Relaxed structures: FeAsS

Films of FeAsS with (010) faces were cut to different thicknesses. Each has the bulk's composition, and bare surfaces. The in-plane lattice was held at the bulk's, and all atoms relaxed.

The (010) surface of FeAsS (P21/c), 5.6 Å film, relaxed in PBEsol (doubtful):
12
Lattice="5.6779 0 0 -2.1324 5.238 0 0 0 17.2848" pbc="T T F"
As 2.705 1.973 6.497
S -0.833 4.411 6.478
Fe 2.919 4.144 7.335
Fe 0.721 1.03 7.394
As 0.777 3.345 7.883
S 4.348 0.81 7.952
S 1.509 0.81 9.333
As 3.615 3.345 9.402
Fe 3.56 1.03 9.891
Fe 0.08 4.144 9.95
As -0.134 1.973 10.788
S 2.006 4.411 10.807

The (010) surface of FeAsS (P21/c), 8.4 Å film, relaxed in PBEsol (doubtful):
18
Lattice="5.6779 0 0 -2.1324 5.238 0 0 0 20.0781" pbc="T T F"
As 2.637 2.016 6.493
S -0.843 4.403 6.467
Fe 2.896 4.172 7.312
Fe 0.712 1.015 7.408
S 4.313 0.83 7.949
As 0.746 3.359 7.911
S 1.521 0.784 9.306
As 3.588 3.384 9.306
Fe 3.518 1.121 9.995
Fe 0.028 4.117 10.083
As -0.043 1.854 10.772
S 2.024 4.454 10.772
S -0.767 4.408 12.129
As 2.8 1.879 12.167
Fe 2.834 4.223 12.67
Fe 0.649 1.066 12.766
S 4.389 0.835 13.611
As 0.909 3.222 13.585

The (010) surface of FeAsS (P21/c), 11.2 Å film, relaxed in PBEsol (doubtful):
24
Lattice="5.6779 0 0 -2.1324 5.238 0 0 0 22.8714" pbc="T T F"
As 2.677 1.988 6.485
S -0.824 4.391 6.473
Fe 2.91 4.157 7.312
Fe 0.732 1.011 7.401
S 4.332 0.821 7.947
As 0.767 3.348 7.919
S 1.526 0.791 9.3
As 3.587 3.384 9.316
Fe 3.531 1.113 9.992
Fe 0.021 4.123 10.092
As -0.03 1.851 10.783
S 2.045 4.45 10.785
As 2.809 1.851 12.089
S -0.794 4.45 12.086
Fe 2.86 4.123 12.78
Fe 0.692 1.113 12.879
S 4.364 0.791 13.572
As 0.748 3.384 13.555
S 1.493 0.821 14.925
As 3.606 3.348 14.952
Fe 3.571 1.011 15.471
Fe 0.071 4.157 15.559
As -0.162 1.988 16.387
S 2.015 4.391 16.399

The (010) surface of FeAsS (P21/c), 14.0 Å film, relaxed in PBEsol (doubtful):
30
Lattice="5.6779 0 0 -2.1324 5.238 0 0 0 25.6648" pbc="T T F"
As 2.664 1.993 6.487
S -0.834 4.396 6.471
Fe 2.901 4.161 7.31
Fe 0.721 1.015 7.403
S 4.321 0.823 7.948
As 0.756 3.353 7.918
S 1.515 0.796 9.303
As 3.577 3.387 9.312
Fe 3.521 1.12 9.993
Fe 0.008 4.127 10.087
As -0.04 1.856 10.788
S 2.032 4.455 10.781
As 2.81 1.852 12.098
S -0.8 4.441 12.081
Fe 2.848 4.133 12.777
Fe 0.698 1.105 12.887
S 4.345 0.797 13.583
As 0.735 3.386 13.566
S 1.514 0.783 14.883
As 3.586 3.382 14.877
Fe 3.537 1.111 15.578
Fe 0.025 4.118 15.672
As -0.031 1.851 16.352
S 2.031 4.442 16.362
As 2.789 1.885 17.747
S -0.776 4.415 17.717
Fe 2.824 4.223 18.262
Fe 0.645 1.077 18.355
S 4.379 0.842 19.194
As 0.881 3.245 19.177
